Crystal record: TaIrNi (Pnma)

TaIrNi was derived from TaIrSi (Pnma) by replacing Si by Ni.

We optimised the atoms and lattice with plane-wave PBEsol, keeping the symmetry.

Computing times, on virtual CPUs of a shared Intel Xeon (Granite Rapids) server
Method | k-points | One run
PBEsol | 5×8×4 | 2.6 min on 1 CPU
One run is the wall time to compute the 12-atom cell from scratch, at fixed geometry with those k-points, plus any analysis of its bands, orbitals and charges, which differs between methods.

The density of states is a broadened average over interpolated bands, and can be 20% or more from the value at the Fermi level itself. The properties listed below are for a state with no moment on Ni.

Orthorhombic, Pnma (No. 62), with a = 5.951 Å, b = 3.669 Å, c = 7.788 Å
Ni 4c (0.244, 1/4, 0.857)
Ta 4c (0.449, 1/4, 0.169)
Ir 4c (0.160, 3/4, 0.055)

At 0 K, PBEsol finds no imaginary vibration at the zone centre.

Property | PBEsol
Formation energy (eV/atom) | −0.319
Volume per atom (Å³) | 14.17
Bulk modulus (GPa) | 270
Density of states within 0.4 eV of E_F (states/eV per atom) | 0.77
Shear modulus (GPa) | 67
Highest phonon at Γ (cm⁻¹) | 322

It has no band gap in PBEsol, and the states at the Fermi level are mainly Ir d, Ta d and Ni d. The machine-learned potential PET-OMat-S has no result, as it relaxes the crystal to another structure.